Relaxed structures: Zr3Ta2AlC2

Films of Zr3Ta2AlC2 with (11-20) faces were cut to different thicknesses. Each has the bulk's composition, and bare surfaces. Indices refer to the conventional cell of the ordered crystal (P3m1). The in-plane lattice was held at the bulk's, and all atoms relaxed.

The (11-20) surface of Zr3Ta2AlC2 (P3m1), 4.7 Å film, relaxed in r2SCAN:
24
Lattice="15.0285 0 0 0 5.5297 0 0 0 16.166" pbc="T T F"
Zr 13.966 1.085 6.44
C 0.141 2.833 6.541
C 7.372 2.835 6.535
Zr 1.352 4.614 6.468
Zr 11.036 4.293 6.6
Al 3.905 0.726 6.732
Ta 8.691 1.227 6.757
Ta 6.101 4.482 6.802
C 0.125 0.064 8.083
C 7.433 0.069 8.083
Zr 11.291 1.602 8.083
Zr 1.457 1.893 8.083
Ta 6.154 1.865 8.083
Al 3.766 3.63 8.083
Zr 13.807 3.749 8.083
Ta 8.64 3.764 8.083
Al 3.905 0.726 9.434
Ta 8.691 1.227 9.409
Ta 6.101 4.482 9.364
C 0.141 2.833 9.625
C 7.372 2.835 9.631
Zr 11.036 4.293 9.566
Zr 13.966 1.085 9.726
Zr 1.352 4.614 9.698

The (11-20) surface of Zr3Ta2AlC2 (P3m1), 4.7 Å film, relaxed in PBEsol:
24
Lattice="14.935 0 0 0 5.4837 0 0 0 16.166" pbc="T T F"
Zr 13.856 1.059 6.474
C 0.128 2.803 6.544
C 7.346 2.828 6.544
Zr 1.333 4.581 6.491
Zr 10.996 4.206 6.62
Al 3.88 0.764 6.73
Ta 8.632 1.204 6.745
Ta 6.08 4.472 6.799
C 0.112 0.06 8.083
C 7.398 0.075 8.083
Zr 11.176 1.538 8.083
Zr 1.432 1.882 8.083
Ta 6.127 1.869 8.083
Al 3.743 3.61 8.083
Ta 8.609 3.745 8.083
Zr 13.714 3.708 8.083
Al 3.88 0.764 9.436
Ta 8.632 1.204 9.421
Ta 6.08 4.472 9.367
Zr 10.996 4.206 9.546
C 0.128 2.803 9.622
C 7.346 2.828 9.622
Zr 13.856 1.059 9.692
Zr 1.333 4.581 9.675

The (11-20) surface of Zr3Ta2AlC2 (P3m1), 6.3 Å film, relaxed in r2SCAN:
32
Lattice="15.0285 0 0 0 5.5297 0 0 0 17.749" pbc="T T F"
Zr 13.939 1.156 6.389
Zr 1.353 4.594 6.407
C 0.186 2.831 6.505
Ta 8.532 1.057 6.641
C 7.368 2.786 6.616
Zr 10.997 4.443 6.614
Ta 6.298 4.559 6.625
Al 3.91 0.588 7.1
Al 3.897 3.551 7.818
C 0.134 0.068 7.95
Zr 11.14 1.707 8.014
C 7.394 0.064 8.102
Zr 1.45 1.913 8.104
Ta 6.146 1.888 8.146
Zr 13.836 3.74 8.107
Ta 8.618 3.763 8.113
Ta 8.618 0.998 9.636
Zr 13.836 0.975 9.642
C 7.394 2.829 9.647
Zr 1.45 4.678 9.645
Ta 6.146 4.653 9.604
Zr 11.14 4.471 9.735
C 0.134 2.833 9.799
Al 3.897 0.786 9.931
Al 3.91 3.353 10.649
C 7.368 0.021 11.133
Zr 10.997 1.678 11.135
Ta 6.298 1.794 11.124
Ta 8.532 3.822 11.108
C 0.186 0.066 11.244
Zr 1.353 1.83 11.342
Zr 13.939 3.921 11.36

The (11-20) surface of Zr3Ta2AlC2 (P3m1), 6.3 Å film, relaxed in PBEsol:
32
Lattice="14.935 0 0 0 5.4837 0 0 0 17.749" pbc="T T F"
Zr 13.854 1.115 6.416
Zr 1.334 4.571 6.426
C 0.168 2.809 6.516
C 7.327 2.762 6.616
Ta 6.249 4.523 6.64
Ta 8.509 1.05 6.662
Zr 10.951 4.415 6.684
Al 3.875 0.604 7.086
Al 3.861 3.527 7.823
C 0.125 0.068 7.976
Zr 11.08 1.682 8.028
C 7.349 0.06 8.102
Zr 1.43 1.902 8.109
Ta 6.112 1.867 8.144
Ta 8.566 3.727 8.125
Zr 13.753 3.704 8.111
Ta 8.566 0.985 9.624
Zr 13.753 0.963 9.638
C 7.349 2.802 9.647
Zr 1.43 4.644 9.64
Ta 6.112 4.609 9.605
Zr 11.08 4.424 9.721
C 0.125 2.81 9.773
Al 3.861 0.785 9.926
Al 3.875 3.346 10.663
C 7.327 0.02 11.133
Zr 10.951 1.673 11.065
Ta 6.249 1.781 11.109
Ta 8.509 3.792 11.087
C 0.168 0.067 11.233
Zr 1.334 1.829 11.323
Zr 13.854 3.856 11.333

The (11-20) surface of Zr3Ta2AlC2 (P3m1), 7.9 Å film, relaxed in r2SCAN:
40
Lattice="15.0285 0 0 0 5.5297 0 0 0 19.332" pbc="T T F"
Zr 13.901 1.117 6.414
Zr 1.393 4.554 6.372
C 0.151 2.809 6.466
C 7.414 2.784 6.624
Zr 10.989 4.449 6.575
Ta 8.574 1.021 6.729
Ta 6.276 4.51 6.657
Al 3.913 0.55 7.02
C 0.177 0.038 7.917
Al 3.899 3.536 7.875
Zr 1.456 1.88 8.005
Zr 13.857 3.732 8.035
Zr 11.119 1.837 8.107
Ta 6.145 1.858 8.066
Ta 8.617 3.746 8.132
C 7.337 5.523 8.135
Zr 13.943 0.945 9.666
Ta 8.491 0.959 9.666
Al 3.871 1.264 9.666
C 0.197 2.819 9.666
C 7.311 2.808 9.666
Ta 6.047 4.63 9.666
Zr 11.16 4.627 9.666
Zr 1.545 4.652 9.666
Zr 11.119 1.837 11.225
Ta 8.617 3.746 11.2
C 7.337 5.523 11.197
Zr 1.456 1.88 11.327
Ta 6.145 1.858 11.266
Zr 13.857 3.732 11.297
C 0.177 0.038 11.415
Al 3.899 3.536 11.457
Al 3.913 0.55 12.312
Ta 8.574 1.021 12.603
C 7.414 2.784 12.708
Ta 6.276 4.51 12.675
Zr 10.989 4.449 12.757
Zr 13.901 1.117 12.918
C 0.151 2.809 12.866
Zr 1.393 4.554 12.96

The (11-20) surface of Zr3Ta2AlC2 (P3m1), 7.9 Å film, relaxed in PBEsol:
40
Lattice="14.935 0 0 0 5.4837 0 0 0 19.332" pbc="T T F"
Zr 1.375 4.526 6.402
Zr 13.819 1.065 6.46
C 0.135 2.778 6.488
C 7.367 2.757 6.628
Ta 8.547 1.018 6.75
Zr 10.953 4.442 6.675
Ta 6.217 4.471 6.674
Al 3.88 0.595 6.969
Al 3.859 3.537 7.909
C 0.178 0.028 7.958
Zr 1.448 1.865 8.007
Zr 13.776 3.689 8.043
C 7.296 0.001 8.131
Ta 6.105 1.839 8.076
Zr 11.048 1.819 8.14
Ta 8.559 3.714 8.138
Ta 8.446 0.948 9.666
Zr 13.858 0.93 9.666
Al 3.839 1.183 9.666
C 0.19 2.787 9.666
C 7.27 2.783 9.666
Zr 1.509 4.613 9.666
Ta 6.033 4.592 9.666
Zr 11.097 4.579 9.666
C 7.296 0.001 11.201
Zr 11.048 1.819 11.192
Ta 8.559 3.714 11.194
Ta 6.105 1.839 11.256
Zr 1.448 1.865 11.325
Zr 13.776 3.689 11.289
C 0.178 0.028 11.374
Al 3.859 3.537 11.423
Al 3.88 0.595 12.363
Ta 8.547 1.018 12.582
C 7.367 2.757 12.704
Zr 10.953 4.442 12.657
Ta 6.217 4.471 12.658
C 0.135 2.778 12.844
Zr 13.819 1.065 12.872
Zr 1.375 4.526 12.93
